Relaxed structures: CoNiSnSi

Films of CoNiSnSi with (110) faces were cut to different thicknesses. Each has the bulk's composition, and bare surfaces. Indices refer to the conventional cell of the ordered crystal (P4mm). The in-plane lattice was held at the bulk's, and all atoms relaxed.

The (110) surface of CoNiSnSi (P4mm), 4.5 Å film, relaxed in LDA (VASP):
8
Lattice="5.1224 0 0 0 4.5497 0 0 0 15.2689" pbc="T T F"
Sn 4.288 2.275 6.125
Si 0.925 0 6.601
Co 1.699 2.275 6.641
Ni 3.333 0 6.757
Ni 3.333 2.275 8.512
Co 1.699 0 8.628
Si 0.925 2.275 8.668
Sn 4.288 0 9.144

The (110) surface of CoNiSnSi (P4mm), 6.8 Å film, relaxed in LDA (VASP):
12
Lattice="5.1224 0 0 0 4.5497 0 0 0 17.5377" pbc="T T F"
Sn 4.313 2.275 6.243
Ni 3.26 0 6.495
Si 1.009 0 6.584
Co 1.741 2.275 6.789
Co 1.67 0 8.769
Sn 4.247 0 8.769
Si 0.838 2.275 8.769
Ni 3.332 2.275 8.769
Co 1.741 2.275 10.749
Si 1.009 0 10.953
Ni 3.26 0 11.043
Sn 4.313 2.275 11.295

The (110) surface of CoNiSnSi (P4mm), 9.1 Å film, relaxed in LDA (VASP):
16
Lattice="5.1224 0 0 0 4.5497 0 0 0 19.8066" pbc="T T F"
Sn 4.304 2.275 6.173
Ni 3.237 0 6.619
Co 1.714 2.275 6.627
Si 1.013 0 6.69
Ni 3.29 2.275 8.578
Si 0.963 2.275 8.678
Sn 4.274 0 8.841
Co 1.693 0 8.981
Co 1.693 2.275 10.826
Sn 4.274 2.275 10.966
Si 0.963 0 11.129
Ni 3.29 0 11.228
Si 1.013 2.275 13.117
Co 1.714 0 13.18
Ni 3.237 2.275 13.187
Sn 4.304 0 13.634
